Relaxed structures: Mn2Co5

In Mn2Co5, a fraction x of the Mn atoms was replaced by Fe. Every composition used one cell of 14 atoms with 4 of these sites, and the atoms and the lattice relaxed.

Mn2Co5 (C2/m), spin-polarized, relaxed in PBEsol:
{"group": "C2/m", "cell": {"a": 4.234, "b": 2.446, "c": 14.061, "beta": 95.8}, "sites": [["Co", "2a", 0, 0, 0], ["Co", "4i", 0.0712, 0.5, 0.7138], ["Co", "4i", 0.2144, 0.5, 0.1431], ["Mn", "4i", 0.1435, 0, 0.4308]]}

Mn3FeCo10 (Pm), spin-polarized, relaxed in r2SCAN (doubtful):
{"group": "Pm", "cell": {"a": 4.311, "b": 2.576, "c": 14.612, "beta": 98.12}, "sites": [["Co", "1a", 0.0171, 0, 0.0006], ["Co", "1a", 0.2891, 0, 0.8612], ["Co", "1a", 0.4596, 0, 0.2774], ["Co", "1a", 0.5725, 0, 0.7255], ["Co", "1a", 0.7402, 0, 0.1385], ["Co", "1b", 0.0647, 0.5, 0.7228], ["Co", "1b", 0.2413, 0.5, 0.1394], ["Co", "1b", 0.5164, 0.5, 0.0001], ["Co", "1b", 0.7902, 0.5, 0.8612], ["Co", "1b", 0.9541, 0.5, 0.2761], ["Fe", "1b", 0.5804, 0.5, 0.422], ["Mn", "1a", 0.0882, 0, 0.4217], ["Mn", "1a", 0.839, 0, 0.5705], ["Mn", "1b", 0.3471, 0.5, 0.5829]]}

MnFeCo5 (P2/m), spin-polarized, relaxed in r2SCAN (doubtful):
{"group": "P2/m", "cell": {"a": 4.423, "b": 2.541, "c": 14.377, "beta": 95.31}, "sites": [["Co", "1a", 0, 0, 0], ["Co", "1e", 0.5, 0.5, 0], ["Co", "2m", 0.2893, 0, 0.8596], ["Co", "2m", 0.4174, 0, 0.2777], ["Co", "2n", 0.0762, 0.5, 0.7205], ["Co", "2n", 0.2091, 0.5, 0.1399], ["Fe", "2m", 0.141, 0, 0.4271], ["Mn", "2n", 0.3609, 0.5, 0.5771]]}

MnFe3Co10 (Pm), spin-polarized, relaxed in r2SCAN (doubtful):
{"group": "Pm", "cell": {"a": 4.425, "b": 2.504, "c": 14.346, "beta": 94.19}, "sites": [["Co", "1a", 0.0011, 0, 0.9998], ["Co", "1a", 0.2958, 0, 0.8592], ["Co", "1a", 0.409, 0, 0.2791], ["Co", "1a", 0.5919, 0, 0.7195], ["Co", "1a", 0.7064, 0, 0.1406], ["Co", "1b", 0.0922, 0.5, 0.7198], ["Co", "1b", 0.2054, 0.5, 0.1403], ["Co", "1b", 0.5011, 0.5, 0.9999], ["Co", "1b", 0.7955, 0.5, 0.859], ["Co", "1b", 0.9143, 0.5, 0.2801], ["Fe", "1a", 0.1311, 0, 0.4276], ["Fe", "1a", 0.8625, 0, 0.5755], ["Fe", "1b", 0.3619, 0.5, 0.5749], ["Mn", "1b", 0.6317, 0.5, 0.4246]]}

Fe2Co5 (C2/m), spin-polarized, relaxed in PBEsol:
{"group": "C2/m", "cell": {"a": 4.248, "b": 2.449, "c": 14.176, "beta": 95.67}, "sites": [["Co", "2a", 0, 0, 0], ["Co", "4i", 0.0727, 0.5, 0.7161], ["Co", "4i", 0.2136, 0.5, 0.1421], ["Fe", "4i", 0.142, 0, 0.4268]]}
